Relaxed structures: Pd

In pure Pd, one Pd atom in 27 was replaced by Ga or Ag. All runs used one cell of 27 atoms, in which the atoms and the lattice relaxed.

Ga substituting for Pd in Pd (Fm-3m), 1 in 27, relaxed in PBE (VASP):
{"group": "Fm-3m", "cell": {"a": 11.808}, "sites": [["Ga", "4a", 0, 0, 0], ["Pd", "24e", 0, 0, 0.3335], ["Pd", "32f", 0.1667, 0.1667, 0.3333], ["Pd", "48h", 0, 0.1652, 0.1652]]}
